Relaxed structures: FeCoPt6

In FeCoPt6, a fraction x of the Pt atoms was replaced by Ni. Every composition used one cell of 8 atoms with 6 of these sites, and the atoms and the lattice relaxed.

FeCoPt6 (Fm-3m), spin-polarized, relaxed in r2SCAN (our DFT code):
{"group": "Fm-3m", "cell": {"a": 7.758}, "sites": [["Co", "4a", 0, 0, 0], ["Fe", "4b", 0, 0, 0.5], ["Pt", "24d", 0, 0.25, 0.25]]}

FeCoPt6 (Fm-3m), spin-polarized, relaxed in PBEsol (our DFT code):
{"group": "Fm-3m", "cell": {"a": 7.687}, "sites": [["Co", "4a", 0, 0, 0], ["Fe", "4b", 0, 0, 0.5], ["Pt", "24d", 0, 0.25, 0.25]]}

FeCoPt6 (Fm-3m), spin-polarized, relaxed in GAM (VASP):
{"group": "Fm-3m", "cell": {"a": 7.833}, "sites": [["Co", "4a", 0, 0, 0], ["Fe", "4b", 0, 0, 0.5], ["Pt", "24d", 0, 0.25, 0.25]]}

FeCoPt6 (Fm-3m), spin-polarized, relaxed in r2SCAN+rVV10 (our DFT code):
{"group": "Fm-3m", "cell": {"a": 7.728}, "sites": [["Co", "4a", 0, 0, 0], ["Fe", "4b", 0, 0, 0.5], ["Pt", "24d", 0, 0.25, 0.25]]}

FeCoPt6 (Fm-3m), spin-polarized, relaxed in HSE06 (our DFT code):
{"group": "Fm-3m", "cell": {"a": 7.776}, "sites": [["Co", "4a", 0, 0, 0], ["Fe", "4b", 0, 0, 0.5], ["Pt", "24d", 0, 0.25, 0.25]]}

FeCoPt6 (Fm-3m), spin-polarized, relaxed in HISS (our DFT code):
{"group": "Fm-3m", "cell": {"a": 7.765}, "sites": [["Co", "4a", 0, 0, 0], ["Fe", "4b", 0, 0, 0.5], ["Pt", "24d", 0, 0.25, 0.25]]}

FeCoNi2Pt4 (I4/mmm), spin-polarized, relaxed in r2SCAN (our DFT code):
{"group": "I4/mmm", "cell": {"a": 5.438, "c": 7.26}, "sites": [["Co", "2a", 0, 0, 0], ["Fe", "2b", 0, 0, 0.5], ["Ni", "4c", 0, 0.5, 0], ["Pt", "8f", 0.25, 0.25, 0.25]]}

FeCoNi2Pt4 (I4/mmm), spin-polarized, relaxed in PBEsol (our DFT code):
{"group": "I4/mmm", "cell": {"a": 5.375, "c": 7.224}, "sites": [["Co", "2a", 0, 0, 0], ["Fe", "2b", 0, 0, 0.5], ["Ni", "4c", 0, 0.5, 0], ["Pt", "8f", 0.25, 0.25, 0.25]]}

FeCoNi2Pt4 (I4/mmm), spin-polarized, relaxed in HISS (our DFT code):
{"group": "I4/mmm", "cell": {"a": 5.544, "c": 7.17}, "sites": [["Co", "2a", 0, 0, 0], ["Fe", "2b", 0, 0, 0.5], ["Ni", "4c", 0, 0.5, 0], ["Pt", "8f", 0.25, 0.25, 0.25]]}

FeCoNi3Pt3 (C2/m), spin-polarized, relaxed in PBEsol (our DFT code):
{"group": "C2/m", "cell": {"a": 7.198, "b": 7.456, "c": 5.176, "beta": 133.98}, "sites": [["Co", "2a", 0, 0, 0], ["Fe", "2b", 0, 0.5, 0], ["Ni", "2d", 0, 0.5, 0.5], ["Ni", "4f", 0.25, 0.25, 0.5], ["Pt", "2c", 0, 0, 0.5], ["Pt", "4e", 0.25, 0.25, 0]]}

FeCoNi3Pt3 (C2/m), spin-polarized, relaxed in GAM (VASP):
{"group": "C2/m", "cell": {"a": 7.309, "b": 7.625, "c": 5.275, "beta": 133.78}, "sites": [["Co", "2a", 0, 0, 0], ["Fe", "2b", 0, 0.5, 0], ["Ni", "2d", 0, 0.5, 0.5], ["Ni", "4f", 0.25, 0.25, 0.5], ["Pt", "2c", 0, 0, 0.5], ["Pt", "4e", 0.25, 0.25, 0]]}

FeCoNi3Pt3 (C2/m), spin-polarized, relaxed in r2SCAN+rVV10 (our DFT code):
{"group": "C2/m", "cell": {"a": 7.143, "b": 7.547, "c": 5.19, "beta": 133.3}, "sites": [["Co", "2a", 0, 0, 0], ["Fe", "2b", 0, 0.5, 0], ["Ni", "2d", 0, 0.5, 0.5], ["Ni", "4f", 0.25, 0.25, 0.5], ["Pt", "2c", 0, 0, 0.5], ["Pt", "4e", 0.25, 0.25, 0]]}

FeCoNi3Pt3 (C2/m), spin-polarized, relaxed in HSE06 (our DFT code):
{"group": "C2/m", "cell": {"a": 7.114, "b": 7.812, "c": 5.219, "beta": 132.34}, "sites": [["Co", "2a", 0, 0, 0], ["Fe", "2b", 0, 0.5, 0], ["Ni", "2c", 0, 0, 0.5], ["Ni", "4f", 0.25, 0.25, 0.5], ["Pt", "2d", 0, 0.5, 0.5], ["Pt", "4e", 0.25, 0.25, 0]]}

FeCoNi3Pt3 (C2/m), spin-polarized, relaxed in HISS (our DFT code):
{"group": "C2/m", "cell": {"a": 7.163, "b": 7.536, "c": 5.358, "beta": 131.23}, "sites": [["Co", "2a", 0, 0, 0], ["Fe", "2b", 0, 0.5, 0], ["Ni", "2c", 0, 0, 0.5], ["Ni", "4f", 0.25, 0.25, 0.5], ["Pt", "2d", 0, 0.5, 0.5], ["Pt", "4e", 0.25, 0.25, 0]]}

FeCoNi5Pt (Immm), spin-polarized, relaxed in r2SCAN (our DFT code):
{"group": "Immm", "cell": {"a": 5.068, "b": 5.079, "c": 7.163}, "sites": [["Co", "2a", 0, 0, 0], ["Fe", "2c", 0, 0, 0.5], ["Ni", "2d", 0, 0.5, 0], ["Ni", "8k", 0.25, 0.25, 0.25], ["Pt", "2b", 0, 0.5, 0.5]]}

FeCoNi5Pt (Immm), spin-polarized, relaxed in PBEsol (our DFT code):
{"group": "Immm", "cell": {"a": 5.023, "b": 5.034, "c": 7.099}, "sites": [["Co", "2a", 0, 0, 0], ["Fe", "2c", 0, 0, 0.5], ["Ni", "2d", 0, 0.5, 0], ["Ni", "8k", 0.25, 0.25, 0.25], ["Pt", "2b", 0, 0.5, 0.5]]}

FeCoNi6 (Fm-3m), spin-polarized, relaxed in r2SCAN (our DFT code):
{"group": "Fm-3m", "cell": {"a": 7.007}, "sites": [["Co", "4a", 0, 0, 0], ["Fe", "4b", 0, 0, 0.5], ["Ni", "24d", 0, 0.25, 0.25]]}

FeCoNi6 (Fm-3m), spin-polarized, relaxed in GAM (VASP):
{"group": "Fm-3m", "cell": {"a": 7.1}, "sites": [["Co", "4a", 0, 0, 0], ["Fe", "4b", 0, 0, 0.5], ["Ni", "24d", 0, 0.25, 0.25]]}

FeCoNi6 (Fm-3m), spin-polarized, relaxed in r2SCAN+rVV10 (our DFT code):
{"group": "Fm-3m", "cell": {"a": 6.983}, "sites": [["Co", "4a", 0, 0, 0], ["Fe", "4b", 0, 0, 0.5], ["Ni", "24d", 0, 0.25, 0.25]]}

FeCoNi6 (Fm-3m), spin-polarized, relaxed in HISS (our DFT code):
{"group": "Fm-3m", "cell": {"a": 7.114}, "sites": [["Co", "4a", 0, 0, 0], ["Fe", "4b", 0, 0, 0.5], ["Ni", "24d", 0, 0.25, 0.25]]}
